Relaxed structures: Fe2CoPd3Ni2

Hydrostatic pressure was applied to Fe2CoPd3Ni2. The atoms and the lattice relaxed at each pressure.

Fe2CoPd3Ni2 (R3m), at 1.5 GPa, spin-polarized, relaxed in r2SCAN:
{"group": "R3m", "cell": {"a": 2.641, "c": 50.463}, "sites": [["Co", "3a", 0, 0, 0.2479], ["Fe", "3a", 0, 0, 0.0006], ["Fe", "3a", 0, 0, 0.5036], ["Ni", "3a", 0, 0, 0.3717], ["Ni", "3a", 0, 0, 0.8761], ["Pd", "3a", 0, 0, 0.1283], ["Pd", "3a", 0, 0, 0.6243], ["Pd", "3a", 0, 0, 0.7476]]}

Fe2CoPd3Ni2 (R3m), at 1.5 GPa, spin-polarized, relaxed in PBEsol:
{"group": "R3m", "cell": {"a": 2.611, "c": 50.167}, "sites": [["Co", "3a", 0, 0, 0.7521], ["Fe", "3a", 0, 0, 0.4963], ["Fe", "3a", 0, 0, 0.9996], ["Ni", "3a", 0, 0, 0.1236], ["Ni", "3a", 0, 0, 0.6283], ["Pd", "3a", 0, 0, 0.2523], ["Pd", "3a", 0, 0, 0.376], ["Pd", "3a", 0, 0, 0.8717]]}

Fe2CoPd3Ni2 (R3m), at 3 GPa, spin-polarized, relaxed in r2SCAN:
{"group": "R3m", "cell": {"a": 2.634, "c": 50.348}, "sites": [["Co", "3a", 0, 0, 0.7521], ["Fe", "3a", 0, 0, 0.4964], ["Fe", "3a", 0, 0, 0.9995], ["Ni", "3a", 0, 0, 0.1239], ["Ni", "3a", 0, 0, 0.6283], ["Pd", "3a", 0, 0, 0.2524], ["Pd", "3a", 0, 0, 0.3758], ["Pd", "3a", 0, 0, 0.8718]]}

Fe2CoPd3Ni2 (R3m), at 3 GPa, spin-polarized, relaxed in PBEsol:
{"group": "R3m", "cell": {"a": 2.605, "c": 50.053}, "sites": [["Co", "3a", 0, 0, 0.7521], ["Fe", "3a", 0, 0, 0.4963], ["Fe", "3a", 0, 0, 0.9996], ["Ni", "3a", 0, 0, 0.1236], ["Ni", "3a", 0, 0, 0.6283], ["Pd", "3a", 0, 0, 0.2523], ["Pd", "3a", 0, 0, 0.376], ["Pd", "3a", 0, 0, 0.8717]]}

Fe2CoPd3Ni2 (R3m), at 6 GPa, spin-polarized, relaxed in r2SCAN:
{"group": "R3m", "cell": {"a": 2.62, "c": 50.137}, "sites": [["Co", "3a", 0, 0, 0.2479], ["Fe", "3a", 0, 0, 0.0005], ["Fe", "3a", 0, 0, 0.5036], ["Ni", "3a", 0, 0, 0.3718], ["Ni", "3a", 0, 0, 0.8762], ["Pd", "3a", 0, 0, 0.1282], ["Pd", "3a", 0, 0, 0.6242], ["Pd", "3a", 0, 0, 0.7476]]}

Fe2CoPd3Ni2 (R3m), at 6 GPa, spin-polarized, relaxed in PBEsol:
{"group": "R3m", "cell": {"a": 2.594, "c": 49.837}, "sites": [["Co", "3a", 0, 0, 0.7521], ["Fe", "3a", 0, 0, 0.4963], ["Fe", "3a", 0, 0, 0.9996], ["Ni", "3a", 0, 0, 0.1237], ["Ni", "3a", 0, 0, 0.6283], ["Pd", "3a", 0, 0, 0.2523], ["Pd", "3a", 0, 0, 0.376], ["Pd", "3a", 0, 0, 0.8718]]}
